Ir4CuNi3 (Fmm2)

This crystal was derived from IrNi (Pmmn) by replacing 25% of the Ni by Cu in an ordered pattern.

How was it computed?
VASP relaxed the cell in r2SCAN, with PBE PAW potentials (Ni, Cu, Ir), a 500 eV cutoff, Gaussian smearing of 0.1 eV. A copy was also relaxed with the machine-learned potential PET-OMat-S.

Computing times, on virtual CPUs of a shared Intel Xeon server
Method | k-points | One run
r2SCAN (VASP) | 9×9×9 | not given
r2SCAN (GPAW) | 9×9×9 | 9.8 min on 8 CPUs
TM (VASP) | 9×9×9 | not given
PET-OMat-S | n/a | under 1 s on 1 CPU
One run is the wall time to compute the 8-atom cell from scratch, at fixed geometry with those k-points, plus any analysis of its bands, orbitals and charges, which differs between methods.

The properties listed below are for a state with no moment on Ni. The density of states is a broadened average over interpolated bands, and can be 20% or more from the value at the Fermi level itself.

Where are the atoms?
data_Ir4CuNi3
_symmetry_space_group_name_H-M 'Fmm2'
_symmetry_Int_Tables_number 42
_cell_length_a 5.335
_cell_length_b 8.605
_cell_length_c 8.876
_cell_angle_alpha 90
_cell_angle_beta 90
_cell_angle_gamma 90
loop_
_atom_site_label
_atom_site_fract_x
_atom_site_fract_y
_atom_site_fract_z
Cu1 0 0 0.0387
Ni1 0 0 0.54
Ni2 0.25 0.25 0.4598
Ir1 0 0.2524 0.2079
Ir2 0.249 0 0.2929

What does the calculation predict?
Formation energy (eV/atom): r2SCAN gives 0.054, PET-OMat-S gives 0.041
Volume per atom (Å³): r2SCAN gives 12.73, PET-OMat-S gives 12.99
Bulk modulus (GPa): PET-OMat-S gives 249
Density of states within 0.4 eV of E_F (states/eV per atom): r2SCAN gives 1.23

It has no band gap in r2SCAN, and the states at the Fermi level are mainly Ir d and Ni d.

What is known of its stability?
At 0 K, PET-OMat-S finds no imaginary vibration in a supercell of 64 atoms. In r2SCAN it is unstable against its elements.